La3BiSe2 (P-3m1)

The starting structure is a calculated one from the Open Quantum Materials Database.

We optimised the atoms and lattice with plane-wave r2SCAN in our DFT code, keeping the symmetry. We then ran the hybrid HSE06 (our DFT code) on the result. For comparison we relaxed it with PBEsol (our DFT code) and the machine-learned potential SevenNet-l3i5.

Computing times, on virtual CPUs of a shared AMD EPYC server
Method | k-points | One run
r2SCAN (our DFT code) | 9×9×3 | 37 s on 1 CPU
r2SCAN (VASP) | 9×9×3 | not given
PBEsol (our DFT code) | 9×9×3 | 23 s on 1 CPU
r2SCAN-L (VASP) | 9×9×3 | not given
r2SCAN+D3(BJ)-ATM (our DFT code) | 9×9×3 | 42 s on 1 CPU
SCAN+rVV10 (VASP) | 9×9×3 | not given
HSE06 (our DFT code) | 9×9×3 | 55 s on 6 CPUs
SevenNet-l3i5 | n/a | under 1 s on 1 CPU
One run is the wall time to compute the 6-atom cell from scratch, at fixed geometry with those k-points, plus any analysis of its bands, orbitals and charges, which differs between methods.

HSE06 tends to make a metal's bands too wide and its moments too large, so a GGA is often nearer to measurement. The density of states is a broadened average over interpolated bands, and can be 20% or more from the value at the Fermi level itself.

The crystal is trigonal (P-3m1). Its primitive cell in extended XYZ format, in Å:
6
Lattice="4.4644 0 0 -2.2322 3.8663 0 0 0 10.8255" pbc="T T T"
Se 0 2.578 9.119
Se 2.232 1.289 1.707
La 0 0 0
La 0 2.578 3.42
La 2.232 1.289 7.405
Bi 0 0 5.413

At 0 K, PBEsol finds no imaginary vibration at the zone centre.

Property | r2SCAN | HSE06 | PBEsol | SevenNet-l3i5
Formation energy (eV/atom) | −1.923 | n/a | −1.687 | −1.704
Volume per atom (Å³) | 31.14 | n/a | 29.78 | 31.03
Bulk modulus (GPa) | n/a | n/a | 68 | 61
Density of states at E_F (states/eV per atom) | 0.48 | 0.37 | 0.48 | n/a
Shear modulus (GPa) | n/a | n/a | 34 | 25
Debye temperature from elasticity (K) | n/a | n/a | 231 | 202
Highest phonon at Γ (cm⁻¹) | n/a | n/a | 174 | 164

It has no band gap in r2SCAN. It has none in HSE06 either.